Monoclinic FeCoNi2B4 from first principles

This crystal was modelled from FeCoNi2B4 (Pmm2; itself made from FeB by substitution) by rearranging the Co and Ni atoms into a pattern of space group Cm.

How was it computed?
The geometry is from PBE (VASP, 520 eV cutoff) under symmetry constraints. Values from the machine-learned potential MACE-MPA-0 follow a separate relaxation.

Computing times, on virtual CPUs of a shared server
Method | k-points | One run
PBE (VASP) | 7×7×7 | 3.2 min on 16 CPUs
MACE-MPA-0 | n/a | under 1 s on 1 CPU
One run is the wall time to compute the 16-atom cell from scratch, at fixed geometry with those k-points, plus any analysis of its bands, orbitals and charges, which differs between methods.

Bulk FeCoNi2B4 (Cm order) was computed with parallel spins. At its relaxed geometry under PBE, one antiparallel start ends about 70 meV per magnetic atom higher, and no other order was tried.

Where are the atoms?
The crystal is monoclinic (Cm). Its primitive cell in fractional coordinates:
a, b, c = 4.176, 4.176, 7.879 Å; α, β, γ = 104.94°, 104.94°, 91.52°
B 0.7855 0.7881 0.0737
B 0.2881 0.2855 0.0737
B 0.4605 0.9605 0.9277
B 0.9711 0.4711 0.9356
B 0.2849 0.2821 0.5671
B 0.7821 0.7849 0.5671
B 0.4594 0.9594 0.4258
B 0.9694 0.4694 0.4322
Fe 0.925 0.933 0.3582
Fe 0.433 0.425 0.3582
Ni 0.4292 0.4243 0.8541
Ni 0.9243 0.9292 0.8541
Ni 0.8254 0.3254 0.6498
Ni 0.8221 0.3221 0.1436
Co 0.3209 0.8209 0.6425
Co 0.3191 0.8191 0.1366

What is known of its stability?
At 0 K, MACE-MPA-0 finds no imaginary vibration in a supercell of 64 atoms.

What does the calculation predict?
Method | Formation energy (eV/atom) | Spin moment per atom (μB) | Volume per atom (Å³) | Bulk modulus (GPa)
PBE | −0.320 | 0.16 | 7.98 | n/a
MACE-MPA-0 | −0.277 | n/a | 7.88 | 241

It has no band gap in PBE, and the states at the Fermi level are mainly Fe d, Co d and Ni d.